Relaxed structures: InGa2PSb2

Films of InGa2PSb2 with (100) faces were cut to different thicknesses. Each has the bulk's composition, and bare surfaces. Indices refer to the conventional cell of the ordered crystal (I-4m2). The in-plane lattice was held at the bulk's, and all atoms relaxed.

InGa2PSb2 (I-4m2), relaxed in PBEsol (VASP):
{"group": "I-4m2", "cell": {"a": 4.252, "c": 18.163}, "sites": [["Ga", "4e", 0, 0, 0.3185], ["In", "2a", 0, 0, 0], ["P", "2d", 0, 0.5, 0.75], ["Sb", "4f", 0, 0.5, 0.097]]}

The (100) surface of InGa2PSb2 (I-4m2), 4.3 Å film, relaxed in PBEsol (VASP):
12
Lattice="4.252 0 0 0 18.1627 0 0 0 15.1261" pbc="T T F"
Sb 0 8.064 5.414
Sb 0 1.398 5.88
Ga 2.126 2.734 6.621
Ga 0 5.789 6.682
In 2.126 8.923 6.959
P 2.126 4.877 7.388
P 0 13.958 7.738
In 0 18.004 8.168
Ga 2.126 14.87 8.444
Ga 0 11.815 8.505
Sb 2.126 10.479 9.246
Sb 2.126 17.145 9.712

The (100) surface of InGa2PSb2 (I-4m2), 6.4 Å film, relaxed in PBEsol (VASP):
18
Lattice="4.252 0 0 0 18.1627 0 0 0 17.2522" pbc="T T F"
Sb 0 1.832 6.084
Sb 0 7.111 6.148
P 0 13.611 6.493
In 2.126 8.717 6.893
Ga 2.126 3.088 6.985
Ga 2.126 14.7 6.991
In 0 0.561 8.626
P 2.126 4.754 8.626
Ga 0 6.078 8.626
Sb 2.126 10.934 8.626
Ga 0 12.599 8.626
Sb 2.126 16.796 8.626
Ga 2.126 3.088 10.267
Ga 2.126 14.7 10.261
In 2.126 8.717 10.359
P 0 13.611 10.76
Sb 0 7.111 11.105
Sb 0 1.832 11.168

The (100) surface of InGa2PSb2 (I-4m2), 8.5 Å film, relaxed in PBEsol (VASP):
24
Lattice="4.252 0 0 0 18.1627 0 0 0 19.3783" pbc="T T F"
Sb 0 2.163 6.144
Sb 0 6.885 6.345
P 0 13.555 6.317
Ga 2.126 14.624 6.833
In 2.126 8.491 7.059
Ga 2.126 3.198 7.293
In 0 0.359 8.324
Ga 0 12.39 8.364
Sb 2.126 16.718 8.418
Sb 2.126 10.829 8.557
Ga 0 5.975 8.851
P 2.126 4.708 9.073
P 0 13.789 10.305
Ga 2.126 15.056 10.527
Sb 0 1.748 10.821
Ga 2.126 3.309 11.014
Sb 0 7.636 10.96
In 2.126 9.44 11.054
Ga 0 12.279 12.085
In 0 17.573 12.319
Ga 0 5.542 12.545
Sb 2.126 15.967 13.033
P 2.126 4.474 13.062
Sb 2.126 11.244 13.234
